Relaxed structures: La2MnZnAs2S2

Biaxial strain was applied to La2MnZnAs2S2 in the (100) plane. Positive strain is tensile. The atoms and the rest of the lattice relaxed, so that the only stress is the imposed one.

La2MnZnAs2S2 (P-4m2), -0.5% biaxial strain in the (100) plane, spin-polarized, relaxed in PBEsol (Quantum ESPRESSO):
{"group": "Pmm2", "cell": {"a": 4.414, "b": 4.458, "c": 8.895}, "sites": [["As", "1b", 0, 0.5, 0.8533], ["As", "1c", 0.5, 0, 0.1467], ["La", "1b", 0, 0.5, 0.3192], ["La", "1c", 0.5, 0, 0.6808], ["Mn", "1a", 0, 0, 0.9995], ["S", "1a", 0, 0, 0.4983], ["S", "1d", 0.5, 0.5, 0.5019], ["Zn", "1d", 0.5, 0.5, 0.0002]]}

La2MnZnAs2S2 (P-4m2), +0.5% biaxial strain in the (100) plane, spin-polarized, relaxed in PBEsol (Quantum ESPRESSO):
{"group": "Pmm2", "cell": {"a": 4.415, "b": 4.459, "c": 8.985}, "sites": [["As", "1b", 0, 0.5, 0.8535], ["As", "1c", 0.5, 0, 0.1465], ["La", "1b", 0, 0.5, 0.3206], ["La", "1c", 0.5, 0, 0.6794], ["Mn", "1a", 0, 0, 0.9995], ["S", "1a", 0, 0, 0.4983], ["S", "1d", 0.5, 0.5, 0.5019], ["Zn", "1d", 0.5, 0.5, 0.0002]]}

La2MnZnAs2S2 (P-4m2), +1% biaxial strain in the (100) plane, spin-polarized, relaxed in PBEsol (Quantum ESPRESSO):
{"group": "Pmm2", "cell": {"a": 4.393, "b": 4.481, "c": 9.029}, "sites": [["As", "1b", 0, 0.5, 0.8537], ["As", "1c", 0.5, 0, 0.1464], ["La", "1b", 0, 0.5, 0.3212], ["La", "1c", 0.5, 0, 0.6788], ["Mn", "1a", 0, 0, 0.999], ["S", "1a", 0, 0, 0.4966], ["S", "1d", 0.5, 0.5, 0.5038], ["Zn", "1d", 0.5, 0.5, 0.0004]]}

La2MnZnAs2S2 (P-4m2), +1% biaxial strain in the (100) plane, other dimensions held, spin-polarized, relaxed in PBEsol (Quantum ESPRESSO):
{"group": "Pmm2", "cell": {"a": 4.436, "b": 4.481, "c": 9.029}, "sites": [["As", "1b", 0, 0.5, 0.8548], ["As", "1c", 0.5, 0, 0.1453], ["La", "1b", 0, 0.5, 0.3219], ["La", "1c", 0.5, 0, 0.6781], ["Mn", "1a", 0, 0, 0.9995], ["S", "1a", 0, 0, 0.4983], ["S", "1d", 0.5, 0.5, 0.5019], ["Zn", "1d", 0.5, 0.5, 0.0002]]}
